Relaxed structures: SrAuCuGe2

Biaxial strain was applied to SrAuCuGe2 in the (001) plane. Positive strain is tensile. The atoms and the rest of the lattice relaxed, so that the only stress is the imposed one.

SrAuCuGe2 (I-4m2), relaxed in PBEsol (our DFT code):
{"group": "I-4m2", "cell": {"a": 4.339, "c": 10.359}, "sites": [["Au", "2d", 0, 0.5, 0.75], ["Cu", "2c", 0, 0.5, 0.25], ["Ge", "4e", 0, 0, 0.378], ["Sr", "2a", 0, 0, 0]]}

SrAuCuGe2 (I-4m2), relaxed in LDA (GPAW):
{"group": "I-4m2", "cell": {"a": 4.3, "c": 10.265}, "sites": [["Au", "2d", 0, 0.5, 0.75], ["Cu", "2c", 0, 0.5, 0.25], ["Ge", "4e", 0, 0, 0.3783], ["Sr", "2a", 0, 0, 0]]}

SrAuCuGe2 (I-4m2), relaxed in MS-B86bl (VASP):
{"group": "I-4m2", "cell": {"a": 4.391, "c": 10.407}, "sites": [["Au", "2d", 0, 0.5, 0.75], ["Cu", "2c", 0, 0.5, 0.25], ["Ge", "4e", 0, 0, 0.3759], ["Sr", "2a", 0, 0, 0]]}

SrAuCuGe2 (I-4m2), relaxed in HSE12 (our DFT code):
{"group": "I-4m2", "cell": {"a": 4.392, "c": 10.398}, "sites": [["Au", "2d", 0, 0.5, 0.75], ["Cu", "2c", 0, 0.5, 0.25], ["Ge", "4e", 0, 0, 0.3806], ["Sr", "2a", 0, 0, 0]]}

SrAuCuGe2 (I-4m2), +0.75% biaxial strain in the (001) plane, relaxed in PBEsol (our DFT code):
{"group": "I-4m2", "cell": {"a": 4.372, "c": 10.293}, "sites": [["Au", "2d", 0, 0.5, 0.75], ["Cu", "2c", 0, 0.5, 0.25], ["Ge", "4e", 0, 0, 0.3772], ["Sr", "2a", 0, 0, 0]]}

SrAuCuGe2 (I-4m2), +0.75% biaxial strain in the (001) plane, relaxed in LDA (GPAW):
{"group": "I-4m2", "cell": {"a": 4.333, "c": 10.196}, "sites": [["Au", "2d", 0, 0.5, 0.75], ["Cu", "2c", 0, 0.5, 0.25], ["Ge", "4e", 0, 0, 0.3775], ["Sr", "2a", 0, 0, 0]]}

SrAuCuGe2 (I-4m2), +0.75% biaxial strain in the (001) plane, relaxed in r2SCAN (our DFT code):
{"group": "I-4m2", "cell": {"a": 4.409, "c": 10.364}, "sites": [["Au", "2d", 0, 0.5, 0.75], ["Cu", "2c", 0, 0.5, 0.25], ["Ge", "4e", 0, 0, 0.3775], ["Sr", "2a", 0, 0, 0]]}

SrAuCuGe2 (I-4m2), +0.75% biaxial strain in the (001) plane, relaxed in MS-B86bl (VASP):
{"group": "I-4m2", "cell": {"a": 4.422, "c": 10.344}, "sites": [["Au", "2d", 0, 0.5, 0.75], ["Cu", "2c", 0, 0.5, 0.25], ["Ge", "4e", 0, 0, 0.3753], ["Sr", "2a", 0, 0, 0]]}

SrAuCuGe2 (I-4m2), +0.75% biaxial strain in the (001) plane, relaxed in HSE06 (our DFT code):
{"group": "I-4m2", "cell": {"a": 4.429, "c": 10.357}, "sites": [["Au", "2d", 0, 0.5, 0.75], ["Cu", "2c", 0, 0.5, 0.25], ["Ge", "4e", 0, 0, 0.3793], ["Sr", "2a", 0, 0, 0]]}

SrAuCuGe2 (I-4m2), +0.75% biaxial strain in the (001) plane, relaxed in HSE12 (our DFT code):
{"group": "I-4m2", "cell": {"a": 4.425, "c": 10.337}, "sites": [["Au", "2d", 0, 0.5, 0.75], ["Cu", "2c", 0, 0.5, 0.25], ["Ge", "4e", 0, 0, 0.3799], ["Sr", "2a", 0, 0, 0]]}

SrAuCuGe2 (I-4m2), +1.5% biaxial strain in the (001) plane, relaxed in PBEsol (our DFT code):
{"group": "I-4m2", "cell": {"a": 4.404, "c": 10.231}, "sites": [["Au", "2d", 0, 0.5, 0.75], ["Cu", "2c", 0, 0.5, 0.25], ["Ge", "4e", 0, 0, 0.3765], ["Sr", "2a", 0, 0, 0]]}

SrAuCuGe2 (I-4m2), +1.5% biaxial strain in the (001) plane, relaxed in LDA (GPAW):
{"group": "I-4m2", "cell": {"a": 4.365, "c": 10.13}, "sites": [["Au", "2d", 0, 0.5, 0.75], ["Cu", "2c", 0, 0.5, 0.25], ["Ge", "4e", 0, 0, 0.3767], ["Sr", "2a", 0, 0, 0]]}

SrAuCuGe2 (I-4m2), +1.5% biaxial strain in the (001) plane, relaxed in r2SCAN (our DFT code):
{"group": "I-4m2", "cell": {"a": 4.441, "c": 10.303}, "sites": [["Au", "2d", 0, 0.5, 0.75], ["Cu", "2c", 0, 0.5, 0.25], ["Ge", "4e", 0, 0, 0.3769], ["Sr", "2a", 0, 0, 0]]}

SrAuCuGe2 (I-4m2), +1.5% biaxial strain in the (001) plane, relaxed in MS-B86bl (VASP):
{"group": "I-4m2", "cell": {"a": 4.455, "c": 10.28}, "sites": [["Au", "2d", 0, 0.5, 0.75], ["Cu", "2c", 0, 0.5, 0.25], ["Ge", "4e", 0, 0, 0.3744], ["Sr", "2a", 0, 0, 0]]}

SrAuCuGe2 (I-4m2), +1.5% biaxial strain in the (001) plane, relaxed in HSE06 (our DFT code):
{"group": "I-4m2", "cell": {"a": 4.462, "c": 10.298}, "sites": [["Au", "2d", 0, 0.5, 0.75], ["Cu", "2c", 0, 0.5, 0.25], ["Ge", "4e", 0, 0, 0.3786], ["Sr", "2a", 0, 0, 0]]}

SrAuCuGe2 (I-4m2), +1.5% biaxial strain in the (001) plane, relaxed in HSE12 (our DFT code):
{"group": "I-4m2", "cell": {"a": 4.458, "c": 10.28}, "sites": [["Au", "2d", 0, 0.5, 0.75], ["Cu", "2c", 0, 0.5, 0.25], ["Ge", "4e", 0, 0, 0.3791], ["Sr", "2a", 0, 0, 0]]}

SrAuCuGe2 (I-4m2), +2.25% biaxial strain in the (001) plane, relaxed in PBEsol (our DFT code):
{"group": "I-4m2", "cell": {"a": 4.437, "c": 10.168}, "sites": [["Au", "2d", 0, 0.5, 0.75], ["Cu", "2c", 0, 0.5, 0.25], ["Ge", "4e", 0, 0, 0.3757], ["Sr", "2a", 0, 0, 0]]}

SrAuCuGe2 (I-4m2), +2.25% biaxial strain in the (001) plane, relaxed in LDA (GPAW):
{"group": "I-4m2", "cell": {"a": 4.397, "c": 10.064}, "sites": [["Au", "2d", 0, 0.5, 0.75], ["Cu", "2c", 0, 0.5, 0.25], ["Ge", "4e", 0, 0, 0.3759], ["Sr", "2a", 0, 0, 0]]}

SrAuCuGe2 (I-4m2), +2.25% biaxial strain in the (001) plane, relaxed in r2SCAN (our DFT code):
{"group": "I-4m2", "cell": {"a": 4.474, "c": 10.244}, "sites": [["Au", "2d", 0, 0.5, 0.75], ["Cu", "2c", 0, 0.5, 0.25], ["Ge", "4e", 0, 0, 0.3762], ["Sr", "2a", 0, 0, 0]]}

SrAuCuGe2 (I-4m2), +2.25% biaxial strain in the (001) plane, relaxed in MS-B86bl (VASP):
{"group": "I-4m2", "cell": {"a": 4.488, "c": 10.231}, "sites": [["Au", "2d", 0, 0.5, 0.75], ["Cu", "2c", 0, 0.5, 0.25], ["Ge", "4e", 0, 0, 0.3734], ["Sr", "2a", 0, 0, 0]]}

SrAuCuGe2 (I-4m2), +2.25% biaxial strain in the (001) plane, relaxed in HSE06 (our DFT code):
{"group": "I-4m2", "cell": {"a": 4.495, "c": 10.24}, "sites": [["Au", "2d", 0, 0.5, 0.75], ["Cu", "2c", 0, 0.5, 0.25], ["Ge", "4e", 0, 0, 0.3778], ["Sr", "2a", 0, 0, 0]]}

SrAuCuGe2 (I-4m2), +2.25% biaxial strain in the (001) plane, relaxed in HSE12 (our DFT code):
{"group": "I-4m2", "cell": {"a": 4.491, "c": 10.224}, "sites": [["Au", "2d", 0, 0.5, 0.75], ["Cu", "2c", 0, 0.5, 0.25], ["Ge", "4e", 0, 0, 0.3784], ["Sr", "2a", 0, 0, 0]]}

SrAuCuGe2 (I-4m2), +2.25% biaxial strain in the (001) plane, other dimensions held, relaxed in PBEsol (our DFT code):
{"group": "I-4m2", "cell": {"a": 4.437, "c": 10.358}, "sites": [["Au", "2d", 0, 0.5, 0.75], ["Cu", "2c", 0, 0.5, 0.25], ["Ge", "4e", 0, 0, 0.3759], ["Sr", "2a", 0, 0, 0]]}

SrAuCuGe2 (I-4m2), +2.25% biaxial strain in the (001) plane, other dimensions held, relaxed in LDA (GPAW):
{"group": "I-4m2", "cell": {"a": 4.397, "c": 10.265}, "sites": [["Au", "2d", 0, 0.5, 0.75], ["Cu", "2c", 0, 0.5, 0.25], ["Ge", "4e", 0, 0, 0.3761], ["Sr", "2a", 0, 0, 0]]}

SrAuCuGe2 (I-4m2), +2.25% biaxial strain in the (001) plane, other dimensions held, relaxed in r2SCAN (our DFT code):
{"group": "I-4m2", "cell": {"a": 4.474, "c": 10.427}, "sites": [["Au", "2d", 0, 0.5, 0.75], ["Cu", "2c", 0, 0.5, 0.25], ["Ge", "4e", 0, 0, 0.3763], ["Sr", "2a", 0, 0, 0]]}

SrAuCuGe2 (I-4m2), +2.25% biaxial strain in the (001) plane, other dimensions held, relaxed in MS-B86bl (VASP):
{"group": "I-4m2", "cell": {"a": 4.488, "c": 10.412}, "sites": [["Au", "2d", 0, 0.5, 0.75], ["Cu", "2c", 0, 0.5, 0.25], ["Ge", "4e", 0, 0, 0.3734], ["Sr", "2a", 0, 0, 0]]}

SrAuCuGe2 (I-4m2), +2.25% biaxial strain in the (001) plane, other dimensions held, relaxed in HSE06 (our DFT code):
{"group": "I-4m2", "cell": {"a": 4.495, "c": 10.419}, "sites": [["Au", "2d", 0, 0.5, 0.75], ["Cu", "2c", 0, 0.5, 0.25], ["Ge", "4e", 0, 0, 0.3782], ["Sr", "2a", 0, 0, 0]]}

SrAuCuGe2 (I-4m2), +2.25% biaxial strain in the (001) plane, other dimensions held, relaxed in HSE12 (our DFT code):
{"group": "I-4m2", "cell": {"a": 4.491, "c": 10.398}, "sites": [["Au", "2d", 0, 0.5, 0.75], ["Cu", "2c", 0, 0.5, 0.25], ["Ge", "4e", 0, 0, 0.3789], ["Sr", "2a", 0, 0, 0]]}
